Magnetic moments of Eu2MnSi2O7 (P-421m)

The starting structure is Materials Project mp-1190662.

VASP relaxed the atoms and the lattice in PBE+U, with PBE PAW potentials (O, Si, Mn_pv, Eu), a 520 eV cutoff, Gaussian smearing of 0.05 eV, U = 3.9 eV on Mn d, U = 6 eV on Eu f and 3×3×5 k-points along the computed cell's own vectors. The spins are collinear and spin–orbit coupling is left out, so no moment has an orbital part. An atom's moment is the part within a sphere round it, so the atoms' moments needn't add up to the cell's. In a test, such moments on V to Ni lay typically 0.2 to 0.4 μB from measured ordered moments. In a test, a search of spin orders like the one below ended with antiparallel spins for three in four known antiferromagnets, and with parallel ones for seven in eight ferromagnets.

Computing times, on virtual CPUs of a shared Intel Xeon server
Method | k-points | Work | Runs | Total CPU time
PBE+U (VASP) | 3×3×5 | 1 cell of 24 atoms, relaxed | 6 | 5.7 h
A total includes any relaxation, mostly from another method's geometry, and further runs for band edges, spin states, other properties or references, whose cells and meshes can differ.

The PBE+U formation energy is against the pure elements, each relaxed by the same method but with no U on Mn. It includes the fitted corrections of Wang et al. (2021) that the Materials Project uses: −0.687 eV for each O and −1.668 eV for each Mn. In a test on known compounds, such values lay typically 0.05 eV per atom from measured enthalpies, and over 0.18 in one case of ten. It doesn't show whether the crystal is stable against other compounds.

The crystal is tetragonal (P-421m). Its 24-atom cell in fractional coordinates:
a, b, c = 8.23, 8.23, 5.228 Å; α, β, γ = 90°, 90°, 90°
O 0.5 0 0.165
O 0 0.5 0.835
O 0.1414 0.6414 0.2474
O 0.3586 0.1414 0.7526
O 0.8586 0.3586 0.2474
O 0.6414 0.8586 0.7526
O 0.3039 0.5784 0.7904
O 0.1961 0.0784 0.2096
O 0.6961 0.4216 0.7904
O 0.8039 0.9216 0.2096
O 0.5784 0.6961 0.2096
O 0.9216 0.1961 0.7904
O 0.4216 0.3039 0.2096
O 0.0784 0.8039 0.7904
Si 0.137 0.637 0.938
Si 0.363 0.137 0.062
Si 0.863 0.363 0.938
Si 0.637 0.863 0.062
Mn 0.5 0.5 0
Mn 0 0 0
Eu 0.3327 0.8327 0.5053
Eu 0.1673 0.3327 0.4947
Eu 0.6673 0.1673 0.5053
Eu 0.8327 0.6673 0.4947

Spin moments in μB, in the same order of atoms:
PBE+U: −0.01 −0.01 −0.02 −0.02 −0.02 −0.02 −0.03 −0.03 −0.03 −0.03 −0.03 −0.03 −0.03 −0.03 −0.01 −0.01 −0.01 −0.01 −4.59 −4.59 6.73 6.73 6.73 6.73

Net spin moment of the 24-atom cell: PBE+U gives 18.00 μB
Formation energy: PBE+U gives −3.178 eV/atom
Volume: PBE+U gives 14.75 Å³ per atom

In PBE+U the state given has antiparallel spins that don't cancel, and a gap at the computed k-points. Its spins started with sizes of 5 μB on Mn and 7 μB on Eu. The crystal was first relaxed from a start with parallel spins, and two other patterns of signs were then tried at that geometry. The lower lay 3 meV per atom of Eu or Mn below the first state, so it was relaxed in its turn and is the one given. The first had parallel spins, with a net moment of 38.00 μB for this cell. So small a difference leaves the true order open. The relaxation kept the symmetry of the atoms and their starting spins. Any distortions of under 0.02 Å were then averaged out.

The measured lattice constant a is 8.139 Å at 295 K (Endo, 2018; the middle of 3 reports), while PBE+U gives 8.230 Å. The measured lattice constant c is 5.1635 Å at 295 K (Endo, 2018; the middle of 3 reports), while PBE+U gives 5.228 Å. The measured saturation moment per atom is 0.75 μB at 2 K (Endo, 2018; one of 2 reports; it includes the orbital moment), while PBE+U gives 0.75 μB. The measured ordered moment of Eu is 7.3 μB at 3 K (Kawamata et al., 2026; it includes the orbital moment). The measured ordered moment of Mn is 5 μB at 3 K (Kawamata et al., 2026; it includes the orbital moment).